Relaxed structures: Ta4VW

The W and V atoms of Ta4VW were arranged in different patterns on the sites that they share. All patterns used one cell of 12 atoms with 4 of these sites, and the atoms and the lattice relaxed.

Ta4VW (Pmmm), relaxed in r2SCAN (our DFT code):
{"group": "Pmmm", "cell": {"a": 3.225, "b": 6.454, "c": 9.757}, "sites": [["Ta", "1d", 0.5, 0, 0.5], ["Ta", "1h", 0.5, 0.5, 0.5], ["Ta", "2m", 0, 0.247, 0], ["Ta", "4u", 0, 0.2489, 0.3219], ["V", "2s", 0.5, 0, 0.1627], ["W", "2t", 0.5, 0.5, 0.1652]]}

Ta4VW (Pmmm), relaxed in PBEsol (VASP):
{"group": "Pmmm", "cell": {"a": 3.202, "b": 6.404, "c": 9.7}, "sites": [["Ta", "1d", 0.5, 0, 0.5], ["Ta", "1h", 0.5, 0.5, 0.5], ["Ta", "2m", 0, 0.2458, 0], ["Ta", "4u", 0, 0.2481, 0.3229], ["V", "2s", 0.5, 0, 0.1635], ["W", "2t", 0.5, 0.5, 0.1648]]}

Ta4VW (Pmmm), relaxed in GAM (VASP):
{"group": "Pmmm", "cell": {"a": 3.239, "b": 6.475, "c": 9.797}, "sites": [["Ta", "1d", 0.5, 0, 0.5], ["Ta", "1h", 0.5, 0.5, 0.5], ["Ta", "2m", 0, 0.2466, 0], ["Ta", "4u", 0, 0.249, 0.3227], ["V", "2s", 0.5, 0, 0.1631], ["W", "2t", 0.5, 0.5, 0.164]]}

Ta4VW (Pmma), relaxed in PBEsol (VASP):
{"group": "Pmma", "cell": {"a": 6.415, "b": 3.206, "c": 9.683}, "sites": [["Ta", "2c", 0, 0, 0.5], ["Ta", "2f", 0.25, 0.5, 0.001], ["Ta", "4i", 0.0017, 0, 0.177], ["V", "2f", 0.25, 0.5, 0.3327], ["W", "2f", 0.25, 0.5, 0.6628]]}

Ta4VW (Pmma), relaxed in GAM (VASP):
{"group": "Pmma", "cell": {"a": 6.478, "b": 3.24, "c": 9.791}, "sites": [["Ta", "2c", 0, 0, 0.5], ["Ta", "2f", 0.25, 0.5, 0], ["Ta", "4i", 0.0018, 0, 0.1772], ["V", "2f", 0.25, 0.5, 0.3358], ["W", "2f", 0.25, 0.5, 0.6633]]}

Ta4VW (P4mm), relaxed in r2SCAN (our DFT code):
{"group": "P4mm", "cell": {"a": 3.235, "c": 9.694}, "sites": [["Ta", "1a", 0, 0, 0.0022], ["Ta", "1a", 0, 0, 0.3185], ["Ta", "1a", 0, 0, 0.6753], ["Ta", "1b", 0.5, 0.5, 0.4954], ["V", "1b", 0.5, 0.5, 0.1674], ["W", "1b", 0.5, 0.5, 0.8373]]}

Ta4VW (P4mm), relaxed in PBEsol (VASP):
{"group": "P4mm", "cell": {"a": 3.212, "c": 9.639}, "sites": [["Ta", "1a", 0, 0, 0.3259], ["Ta", "1a", 0, 0, 0.6804], ["Ta", "1a", 0, 0, 0.9972], ["Ta", "1b", 0.5, 0.5, 0.5046], ["V", "1b", 0.5, 0.5, 0.8331], ["W", "1b", 0.5, 0.5, 0.1627]]}

Ta4VW (P4mm), relaxed in GAM (VASP):
{"group": "P4mm", "cell": {"a": 3.243, "c": 9.76}, "sites": [["Ta", "1a", 0, 0, 0.0026], ["Ta", "1a", 0, 0, 0.3197], ["Ta", "1a", 0, 0, 0.6745], ["Ta", "1b", 0.5, 0.5, 0.4965], ["V", "1b", 0.5, 0.5, 0.1653], ["W", "1b", 0.5, 0.5, 0.8375]]}
